Relaxed structures: AgAlO2

In AgAlO2, one Al atom in 8 was replaced by Zr, Hf or Ta. All runs used one cell of 32 atoms, in which the atoms and the lattice relaxed.

Zr substituting for Al in AgAlO2 (Pna21), 1 in 8, relaxed in r2SCAN:
32
Lattice="-5.4997 0.0399 -5.5077 5.492 -0.0167 -5.5003 5.532 -7.045 0.0183" pbc="T T T"
O 3.469 -4.788 -8.54
O 6.208 -5.8 -8.449
Ag 2.506 -2.601 -8.352
Al 2.392 -6.164 -8.258
Ag -0.361 -0.911 -8.299
Al 5.138 -4.446 -8.088
O -0.233 -4.091 -6.6
O 2.482 -6.559 -6.546
O 8.217 -6.547 -6.521
O 5.272 -4.007 -6.399
O 2.251 -2.242 -5.94
O -0.805 -1.089 -5.865
O 4.905 -1.193 -5.775
Ag 5.969 -6.096 -5.495
Ag 3.077 -4.51 -5.486
Zr 0.378 -2.618 -5.465
Al -2.524 -0.8 -5.504
Al 3.214 -0.812 -5.499
Ag 8.522 -4.466 -5.408
Al 5.852 -2.65 -5.445
Ag 0.413 -6.021 -5.345
O 2.881 -0.493 -3.799
O -2.657 -0.43 -3.793
O 5.697 -3.053 -3.732
O 0.182 -3.037 -3.551
O 3.449 -4.761 -3.155
O 6.208 -5.834 -3.149
Al 5.152 -4.462 -2.835
Al 2.434 -6.141 -2.718
Ag 2.545 -2.594 -2.68
Ag -0.403 -0.863 -2.655
O 2.057 -2.311 -0.331

Zr substituting for Al in AgAlO2 (Pna21), 1 in 8, relaxed in PBEsol:
32
Lattice="-5.4469 0.0283 -5.5327 5.446 -0.0041 -5.532 5.4673 -6.9435 0.0159" pbc="T T T"
O 3.36 -4.662 -8.594
O 6.075 -5.771 -8.526
Al 2.33 -6.082 -8.306
Ag 2.43 -2.499 -8.346
Ag -0.363 -0.974 -8.29
Al 5.047 -4.378 -8.146
O -0.243 -4.036 -6.653
O 2.441 -6.456 -6.582
O 8.102 -6.433 -6.564
O 5.206 -3.953 -6.448
O 2.289 -2.245 -5.962
O -0.73 -1.041 -5.896
O 4.925 -1.115 -5.831
Ag 5.937 -5.958 -5.502
Ag 3.061 -4.487 -5.492
Zr 0.411 -2.601 -5.495
Al 5.832 -2.605 -5.496
Al -2.463 -0.794 -5.538
Al 3.222 -0.781 -5.533
Ag 8.497 -4.429 -5.402
Ag 0.415 -5.878 -5.349
O 5.651 -3.004 -3.777
O 2.891 -0.484 -3.82
O -2.605 -0.44 -3.816
O 0.189 -2.995 -3.576
O 6.076 -5.806 -3.178
O 3.34 -4.644 -3.178
Al 5.059 -4.393 -2.867
Al 2.363 -6.062 -2.741
Ag 2.488 -2.498 -2.682
Ag -0.419 -0.913 -2.657
O 2.097 -2.321 -0.351

Zr substituting for Al in AgAlO2 (Pna21), 1 in 8, relaxed in r2SCAN+rVV10:
32
Lattice="-5.457 0.0383 -5.4984 5.4522 -0.0133 -5.4937 5.4874 -7.0172 0.0181" pbc="T T T"
O 3.42 -4.755 -8.527
O 6.139 -5.79 -8.438
Ag 2.482 -2.571 -8.328
Ag -0.353 -0.925 -8.273
Al 2.361 -6.142 -8.248
Al 5.087 -4.426 -8.077
O -0.236 -4.073 -6.596
O 2.454 -6.536 -6.539
O 8.155 -6.518 -6.516
O 5.227 -3.987 -6.391
O 2.26 -2.244 -5.933
O -0.777 -1.071 -5.858
O 4.895 -1.17 -5.767
Ag 5.928 -6.06 -5.487
Ag 3.049 -4.506 -5.478
Zr 0.388 -2.611 -5.457
Al -2.495 -0.797 -5.498
Al 3.204 -0.804 -5.493
Ag 8.473 -4.458 -5.391
Al 5.821 -2.638 -5.44
Ag 0.401 -5.976 -5.329
O 2.863 -0.491 -3.797
O -2.632 -0.428 -3.79
O 5.657 -3.04 -3.731
O 0.181 -3.025 -3.542
O 3.398 -4.726 -3.155
O 6.136 -5.825 -3.149
Al 5.101 -4.442 -2.836
Al 2.405 -6.118 -2.715
Ag 2.519 -2.568 -2.674
Ag -0.397 -0.876 -2.649
O 2.065 -2.318 -0.332

Hf substituting for Al in AgAlO2 (Pna21), 1 in 8, relaxed in r2SCAN:
32
Lattice="-5.4893 0.0319 -5.5064 5.4819 -0.013 -5.4992 5.5141 -7.0424 0.0154" pbc="T T T"
O 6.186 -5.805 -8.455
O 3.45 -4.783 -8.539
Al 2.383 -6.166 -8.255
Ag 2.487 -2.596 -8.341
Ag -0.348 -0.922 -8.296
Al 5.121 -4.445 -8.098
O -0.227 -4.085 -6.601
O 2.48 -6.562 -6.543
O 8.189 -6.541 -6.519
O 5.261 -4.001 -6.411
O 2.229 -2.235 -5.925
O -0.794 -1.104 -5.856
O 4.891 -1.192 -5.782
Ag 5.945 -6.088 -5.493
Ag 3.068 -4.511 -5.485
Hf 0.371 -2.626 -5.47
Al 5.839 -2.647 -5.451
Al -2.512 -0.808 -5.499
Al 3.202 -0.81 -5.494
Ag 8.506 -4.463 -5.407
Ag 0.405 -6.031 -5.35
O 2.887 -0.488 -3.792
O -2.645 -0.434 -3.789
O 5.679 -3.055 -3.74
O 0.176 -3.05 -3.574
O 3.433 -4.757 -3.151
O 6.187 -5.835 -3.146
Al 5.137 -4.458 -2.834
Al 2.422 -6.142 -2.718
Ag 2.536 -2.587 -2.682
Ag -0.403 -0.871 -2.66
O 2.056 -2.309 -0.33

Hf substituting for Al in AgAlO2 (Pna21), 1 in 8, relaxed in PBEsol:
32
Lattice="-5.439 0.0193 -5.5325 5.4354 -0.0011 -5.5291 5.4502 -6.9426 0.0133" pbc="T T T"
O 3.339 -4.661 -8.59
O 6.052 -5.776 -8.526
Al 2.319 -6.088 -8.303
Ag 2.41 -2.497 -8.338
Ag -0.354 -0.984 -8.289
Al 5.029 -4.379 -8.153
O -0.243 -4.038 -6.657
O 2.436 -6.463 -6.58
O 8.075 -6.429 -6.56
O 5.194 -3.946 -6.458
O 2.269 -2.24 -5.949
O -0.721 -1.056 -5.888
O 4.911 -1.114 -5.834
Ag 5.912 -5.95 -5.499
Ag 3.052 -4.492 -5.491
Hf 0.403 -2.613 -5.503
Al 5.819 -2.603 -5.499
Al -2.454 -0.803 -5.533
Al 3.209 -0.78 -5.527
Ag 0.406 -5.891 -5.353
Ag 8.48 -4.429 -5.4
O 5.633 -3.006 -3.782
O 2.895 -0.479 -3.812
O -2.595 -0.444 -3.812
O 0.179 -3.009 -3.6
O 6.056 -5.808 -3.176
O 3.323 -4.643 -3.175
Al 5.043 -4.393 -2.868
Al 2.351 -6.065 -2.741
Ag 2.477 -2.492 -2.682
Ag -0.415 -0.922 -2.66
O 2.095 -2.319 -0.348

Hf substituting for Al in AgAlO2 (Pna21), 1 in 8, relaxed in r2SCAN+rVV10:
32
Lattice="-5.4472 0.0306 -5.4976 5.4415 -0.0102 -5.4921 5.4702 -7.0156 0.0156" pbc="T T T"
O 3.4 -4.751 -8.527
O 6.116 -5.797 -8.442
Ag 2.464 -2.57 -8.319
Ag -0.343 -0.937 -8.269
Al 2.353 -6.145 -8.244
Al 5.071 -4.427 -8.086
O -0.232 -4.067 -6.598
O 2.454 -6.539 -6.535
O 8.127 -6.513 -6.513
O 5.216 -3.982 -6.402
O 2.237 -2.236 -5.919
O 4.88 -1.169 -5.773
O -0.766 -1.086 -5.848
Ag 5.901 -6.054 -5.485
Ag 3.038 -4.502 -5.476
Hf 0.381 -2.621 -5.461
Al -2.484 -0.805 -5.492
Al 3.192 -0.801 -5.488
Ag 8.456 -4.454 -5.393
Al 5.807 -2.635 -5.446
Ag 0.395 -5.987 -5.334
O 2.869 -0.485 -3.789
O -2.621 -0.433 -3.785
O 5.64 -3.043 -3.739
O 0.176 -3.041 -3.567
O 3.382 -4.725 -3.151
O 6.116 -5.827 -3.145
Al 5.085 -4.44 -2.836
Al 2.393 -6.12 -2.715
Ag 2.505 -2.562 -2.676
Ag -0.392 -0.885 -2.654
O 2.063 -2.314 -0.331

Ta substituting for Al in AgAlO2 (Pna21), 1 in 8, relaxed in r2SCAN:
32
Lattice="-5.4133 -0.0018 -5.7435 5.3719 -0.0052 -5.7 5.3954 -6.8639 0.0186" pbc="T T T"
O 3.23 -4.587 -8.772
O 5.932 -5.78 -8.702
Ag 2.321 -2.527 -8.736
Ag -0.258 -1.042 -8.745
Al 2.283 -6.043 -8.523
Al 4.942 -4.362 -8.476
O 0.146 -3.321 -7.411
O 2.447 -6.505 -6.811
O 5.122 -3.91 -6.798
O 7.811 -6.546 -6.746
O 4.792 -1.082 -6.094
Al 5.684 -2.584 -5.821
O 2.191 -2.328 -5.75
O -0.744 -1.207 -5.795
Ag 0.283 -5.669 -5.705
Ag 8.681 -4.364 -5.68
Al -2.492 -0.866 -5.659
Ag 5.814 -5.836 -5.638
Ag 3.043 -4.548 -5.62
Ta 0.365 -2.712 -5.646
Al 3.129 -0.787 -5.609
O 5.334 -3.05 -4.2
O -2.691 -0.45 -3.953
O 2.891 -0.421 -3.901
O 0.176 -2.977 -3.73
O 6.011 -5.721 -3.225
O 3.294 -4.667 -3.069
Al 5.006 -4.291 -3.034
Al 2.27 -6.066 -2.746
Ag 2.463 -2.448 -2.709
Ag -0.441 -0.901 -2.74
O 2.048 -2.335 -0.335

Ta substituting for Al in AgAlO2 (Pna21), 1 in 8, relaxed in PBEsol:
32
Lattice="-5.3928 -0.0146 -5.7376 5.3371 0.0017 -5.6805 5.3552 -6.8087 0.0219" pbc="T T T"
O 3.145 -4.537 -8.764
O 5.848 -5.772 -8.694
Ag 2.294 -2.486 -8.7
Ag -0.247 -1.059 -8.737
Al 2.215 -6.011 -8.497
Al 4.868 -4.336 -8.469
O 0.158 -3.389 -7.379
O 2.375 -6.43 -6.767
O 5.061 -3.895 -6.777
O 7.741 -6.434 -6.695
O 4.788 -1.036 -6.097
Al 5.655 -2.56 -5.815
O 2.2 -2.305 -5.759
O -0.714 -1.187 -5.834
Ag 0.278 -5.635 -5.67
Ag 5.761 -5.762 -5.604
Ag 3.008 -4.52 -5.58
Ag 8.633 -4.317 -5.632
Ta 0.376 -2.701 -5.649
Al -2.466 -0.864 -5.649
Al 3.122 -0.75 -5.586
O 5.299 -2.991 -4.173
O -2.636 -0.466 -3.928
O 2.887 -0.437 -3.861
O 0.17 -2.962 -3.737
O 5.919 -5.724 -3.251
O 3.213 -4.589 -3.094
Al 4.941 -4.268 -3.043
Al 2.233 -6.02 -2.735
Ag 2.436 -2.392 -2.683
Ag -0.436 -0.954 -2.725
O 2.065 -2.338 -0.345

Ta substituting for Al in AgAlO2 (Pna21), 1 in 8, relaxed in r2SCAN+rVV10:
32
Lattice="-5.3729 0.0004 -5.7208 5.3373 -0.0052 -5.6826 5.3592 -6.8421 0.0172" pbc="T T T"
O 3.191 -4.557 -8.755
O 5.874 -5.774 -8.683
Ag 2.301 -2.496 -8.681
Ag -0.266 -1.052 -8.674
Al 2.261 -6.02 -8.497
Al 4.901 -4.347 -8.457
O 0.173 -3.317 -7.392
O 2.433 -6.48 -6.789
O 5.089 -3.896 -6.782
O 7.753 -6.527 -6.723
O 4.787 -1.058 -6.077
Al 5.653 -2.574 -5.805
O -0.715 -1.196 -5.789
Ag 0.294 -5.647 -5.681
Ag 8.624 -4.352 -5.664
O 2.214 -2.335 -5.733
Ag 5.767 -5.818 -5.624
Ag 3.034 -4.541 -5.589
Ta 0.385 -2.708 -5.628
Al -2.46 -0.86 -5.641
Al 3.124 -0.781 -5.59
O 5.278 -3.037 -4.191
O -2.658 -0.441 -3.939
O 2.875 -0.42 -3.887
O 0.184 -2.962 -3.715
O 5.951 -5.716 -3.228
O 3.249 -4.636 -3.049
Al 4.962 -4.28 -3.029
Al 2.244 -6.046 -2.736
Ag 2.44 -2.427 -2.696
Ag -0.439 -0.912 -2.731
O 2.051 -2.34 -0.329
